Crystal record: Sn6N6TeS2 (P-31m)

Sn6N6TeS2 was derived from Zr2N2Te (P-3m1) by replacing 66.7% of the Te by S in an ordered pattern, then replacing Zr by Sn.

The geometry is from PBEsol (our DFT code, 420 eV cutoff) under symmetry constraints. Values from the hybrid HSE06 (our DFT code) and the machine-learned potential PET-MAD-S 1.6 follow a separate relaxation.

Computing times, on virtual CPUs of a shared AMD EPYC server
Method | k-points | One run
PBEsol (our DFT code) | 6×6×5 | 40 s on 1 CPU
r2SCAN (our DFT code) | 6×6×5 | 38 s on 1 CPU
mBEEF (VASP) | 6×6×5 | not given
HSEsol (VASP) | 3×3×3 | not given
HSE06 (our DFT code) | 6×6×5 | 47 s on 8 CPUs
PET-MAD-S 1.6 | n/a | under 1 s on 1 CPU
One run is the wall time to compute the 15-atom cell from scratch, at fixed geometry with those k-points, plus any analysis of its bands, orbitals and charges, which differs between methods.

A machine-learned potential finds that this structure, once disturbed, distorts and gains at least 116 meV per atom. PBEsol: This metal's phonons change too much with the k-mesh or smearing to give. The formation energy's elemental references include the S8 molecule. HSE06 tends to make a metal's bands too wide and its moments too large, so a GGA is often nearer to measurement. The density of states is a broadened average over interpolated bands, and can be 20% or more from the value at the Fermi level itself.

data_Sn6N6TeS2
_symmetry_space_group_name_H-M 'P-31m'
_symmetry_Int_Tables_number 162
_cell_length_a 6.238
_cell_length_b 6.238
_cell_length_c 7.029
_cell_angle_alpha 90
_cell_angle_beta 90
_cell_angle_gamma 120
loop_
_atom_site_label
_atom_site_fract_x
_atom_site_fract_y
_atom_site_fract_z
N1 0 0.3327 0.627
Sn1 0 0.3391 0.298
Te1 0 0 0
S1 0.3333 0.6667 0

Property | PBEsol | HSE06 | PET-MAD-S 1.6
Formation energy (eV/atom) | 0.205 | 0.394 | 0.211
Volume per atom (Å³) | 15.79 | 15.61 | 15.81
Bulk modulus (GPa) | 119 | n/a | 127
Density of states within 0.4 eV of E_F (states/eV per atom) | 0.22 | 0.14 | n/a
Shear modulus (GPa) | 27 | n/a | 27
Debye temperature from elasticity (K) | 265 | n/a | 267

It has no band gap in PBEsol, and the states at the Fermi level are mainly S p and Te p. It has none in HSE06 either.

At 0 K, PBEsol finds it unstable, with imaginary vibration at the zone centre (down to 135i cm⁻¹). In PBEsol it is unstable against its elements.